Relaxed structures: YPtAg

Films of YPtAg with (010) faces were cut to different thicknesses. Each has the bulk's composition, and bare surfaces. Indices refer to the conventional cell of the ordered crystal (Cmcm). The in-plane lattice was held at the bulk's, and all atoms relaxed.

YPtAg (Cmcm), relaxed in PBEsol:
{"group": "Cmcm", "cell": {"a": 4.497, "b": 9.517, "c": 5.546}, "sites": [["Ag", "4a", 0, 0, 0], ["Pt", "4c", 0, 0.3874, 0.25], ["Y", "4c", 0, 0.3031, 0.75]]}

YPtAg (Cmcm), relaxed in r2SCAN+SOC:
{"group": "Cmcm", "cell": {"a": 4.506, "b": 9.669, "c": 5.606}, "sites": [["Ag", "4a", 0, 0, 0], ["Pt", "4c", 0, 0.3877, 0.25], ["Y", "4c", 0, 0.3017, 0.75]]}

The (010) surface of YPtAg (Cmcm), 4.8 Å film, relaxed in r2SCAN:
6
Lattice="5.6082 0 0 0 4.534 0 0 0 16.7429" pbc="T T F"
Y 1.402 0 6.879
Pt 4.206 0 7.224
Ag 0 2.267 8.371
Ag 2.804 2.267 8.371
Pt 1.402 0 9.519
Y 4.206 0 9.864

The (010) surface of YPtAg (Cmcm), 4.8 Å film, relaxed in PBEsol:
6
Lattice="5.5455 0 0 0 4.4965 0 0 0 16.7429" pbc="T T F"
Y 1.386 0 6.852
Pt 4.159 0 7.271
Ag 0 2.248 8.371
Ag 2.773 2.248 8.371
Pt 1.386 0 9.472
Y 4.159 0 9.89

The (010) surface of YPtAg (Cmcm), 9.5 Å film, relaxed in r2SCAN:
12
Lattice="5.6082 0 0 0 4.534 0 0 0 21.5011" pbc="T T F"
Y 1.402 0 6.796
Pt 4.206 0 7.33
Ag 2.817 2.267 8.201
Ag 5.595 2.267 8.201
Pt 1.402 0 9.53
Y 4.206 0 10.194
Y 1.402 2.267 11.307
Pt 4.206 2.267 11.972
Ag 0.013 0 13.3
Ag 2.791 0 13.3
Pt 1.402 2.267 14.171
Y 4.206 2.267 14.705

The (010) surface of YPtAg (Cmcm), 9.5 Å film, relaxed in PBEsol:
12
Lattice="5.5455 0 0 0 4.4965 0 0 0 21.5011" pbc="T T F"
Y 1.386 0 6.81
Pt 4.159 0 7.374
Ag 2.784 2.248 8.248
Ag 5.535 2.248 8.248
Pt 1.386 0 9.51
Y 4.159 0 10.207
Y 1.386 2.248 11.294
Pt 4.159 2.248 11.991
Ag 0.011 0 13.253
Ag 2.762 0 13.253
Pt 1.386 2.248 14.127
Y 4.159 2.248 14.691

The (010) surface of YPtAg (Cmcm), 14.3 Å film, relaxed in r2SCAN:
18
Lattice="5.6082 0 0 0 4.534 0 0 0 26.2593" pbc="T T F"
Y 1.402 0 6.758
Pt 4.206 0 7.313
Ag 2.815 2.267 8.167
Ag 5.597 2.267 8.167
Pt 1.402 0 9.498
Y 4.206 0 10.183
Y 1.402 2.267 11.269
Pt 4.206 2.267 12.013
Ag 0 0 13.13
Ag 2.804 0 13.13
Pt 1.402 2.267 14.247
Y 4.206 2.267 14.99
Y 1.402 0 16.076
Pt 4.206 0 16.761
Ag 0.011 2.267 18.092
Ag 2.793 2.267 18.092
Pt 1.402 0 18.946
Y 4.206 0 19.501

The (010) surface of YPtAg (Cmcm), 14.3 Å film, relaxed in PBEsol:
18
Lattice="5.5455 0 0 0 4.4965 0 0 0 26.2593" pbc="T T F"
Y 1.386 0 6.8
Pt 4.159 0 7.385
Ag 2.782 2.248 8.24
Ag 5.536 2.248 8.24
Pt 1.386 0 9.505
Y 4.159 0 10.223
Y 1.386 2.248 11.281
Pt 4.159 2.248 12.05
Ag 0 0 13.13
Ag 2.773 0 13.13
Pt 1.386 2.248 14.209
Y 4.159 2.248 14.978
Y 1.386 0 16.037
Pt 4.159 0 16.754
Ag 0.009 2.248 18.019
Ag 2.763 2.248 18.019
Pt 1.386 0 18.875
Y 4.159 0 19.459

The (010) surface of YPtAg (Cmcm), 19.0 Å film, relaxed in r2SCAN:
24
Lattice="5.6082 0 0 0 4.534 0 0 0 31.0175" pbc="T T F"
Y 1.402 0 6.728
Pt 4.206 0 7.292
Ag 2.814 2.267 8.14
Ag 5.599 2.267 8.14
Pt 1.402 0 9.47
Y 4.206 0 10.161
Y 1.402 2.267 11.237
Pt 4.206 2.267 11.993
Ag 0.002 0 13.094
Ag 2.802 0 13.094
Pt 1.402 2.267 14.221
Y 4.206 2.267 14.98
Y 1.402 0 16.038
Pt 4.206 0 16.796
Ag 2.806 2.267 17.924
Ag 5.606 2.267 17.924
Pt 1.402 0 19.025
Y 4.206 0 19.781
Y 1.402 2.267 20.856
Pt 4.206 2.267 21.547
Ag 0.01 0 22.877
Ag 2.795 0 22.877
Pt 1.402 2.267 23.726
Y 4.206 2.267 24.289

The (010) surface of YPtAg (Cmcm), 19.0 Å film, relaxed in PBEsol:
24
Lattice="5.5455 0 0 0 4.4965 0 0 0 31.0175" pbc="T T F"
Y 1.386 0 6.797
Pt 4.159 0 7.39
Ag 2.781 2.248 8.241
Ag 5.537 2.248 8.241
Pt 1.386 0 9.504
Y 4.159 0 10.23
Y 1.386 2.248 11.279
Pt 4.159 2.248 12.057
Ag 0.002 0 13.122
Ag 2.771 0 13.122
Pt 1.386 2.248 14.21
Y 4.159 2.248 14.991
Y 1.386 0 16.026
Pt 4.159 0 16.808
Ag 2.775 2.248 17.896
Ag 5.544 2.248 17.896
Pt 1.386 0 18.96
Y 4.159 0 19.739
Y 1.386 2.248 20.788
Pt 4.159 2.248 21.514
Ag 0.008 0 22.777
Ag 2.764 0 22.777
Pt 1.386 2.248 23.628
Y 4.159 2.248 24.22

The (010) surface of YPtAg (Cmcm), 19.0 Å film, relaxed in r2SCAN+SOC:
24
Lattice="5.6074 0 0 0 4.5047 0 0 0 31.0175" pbc="T T F"
Y 1.402 0 6.668
Pt 4.206 0 7.273
Ag 2.812 2.252 8.113
Ag 5.599 2.252 8.113
Pt 1.402 0 9.406
Y 4.206 0 10.154
Y 1.402 2.252 11.201
Pt 4.206 2.252 12
Ag 0.002 0 13.083
Ag 2.801 0 13.083
Pt 1.402 2.252 14.19
Y 4.206 2.252 14.993
Y 1.402 0 16.024
Pt 4.206 0 16.827
Ag 2.806 2.252 17.934
Ag 5.605 2.252 17.934
Pt 1.402 0 19.018
Y 4.206 0 19.816
Y 1.402 2.252 20.864
Pt 4.206 2.252 21.611
Ag 0.009 0 22.904
Ag 2.795 0 22.904
Pt 1.402 2.252 23.744
Y 4.206 2.252 24.35
